Relaxed structures: WMo3S7Te

One point defect at a time was put into WMo3S7Te: Mo vacancy (site 1 of 3); H interstitial. The perfect cell has 36 atoms. Its lattice was held, and the atoms relaxed.

A neutral H interstitial in WMo3S7Te (P3m1), 36-atom cell, relaxed in r2SCAN+D3(BJ) (VASP):
{"group": "P31m", "cell": {"a": 5.561, "c": 25.187}, "sites": [["H", "1a", 0, 0, 0.1308], ["Mo", "3c", 0, 0.3334, 0.3778], ["Mo", "3c", 0, 0.664, 0.1356], ["Mo", "3c", 0, 0.6667, 0.6206], ["S", "3c", 0, 0.3333, 0.5594], ["S", "3c", 0, 0.3333, 0.6817], ["S", "3c", 0, 0.3362, 0.1966], ["S", "3c", 0, 0.6667, 0.439], ["S", "3c", 0, 0.6667, 0.8028], ["S", "3c", 0, 0.6667, 0.9257], ["S", "3c", 0, 0.6668, 0.3166], ["Te", "3c", 0, 0.3335, 0.0551], ["W", "3c", 0, 0.3334, 0.8642]]}

A neutral H interstitial in WMo3S7Te (P3m1), 36-atom cell, relaxed in PBE+D3(BJ) (GPAW):
{"group": "P31m", "cell": {"a": 5.523, "c": 24.566}, "sites": [["H", "1a", 0, 0, 0.129], ["Mo", "3c", 0, 0.3334, 0.3777], ["Mo", "3c", 0, 0.6631, 0.1349], ["Mo", "3c", 0, 0.6667, 0.6211], ["S", "3c", 0, 0.3333, 0.6842], ["S", "3c", 0, 0.3333, 0.5578], ["S", "3c", 0, 0.3352, 0.1979], ["S", "3c", 0, 0.6667, 0.4409], ["S", "3c", 0, 0.6667, 0.8013], ["S", "3c", 0, 0.6668, 0.9287], ["S", "3c", 0, 0.6668, 0.3144], ["Te", "3c", 0, 0.3335, 0.052], ["W", "3c", 0, 0.3334, 0.865]]}
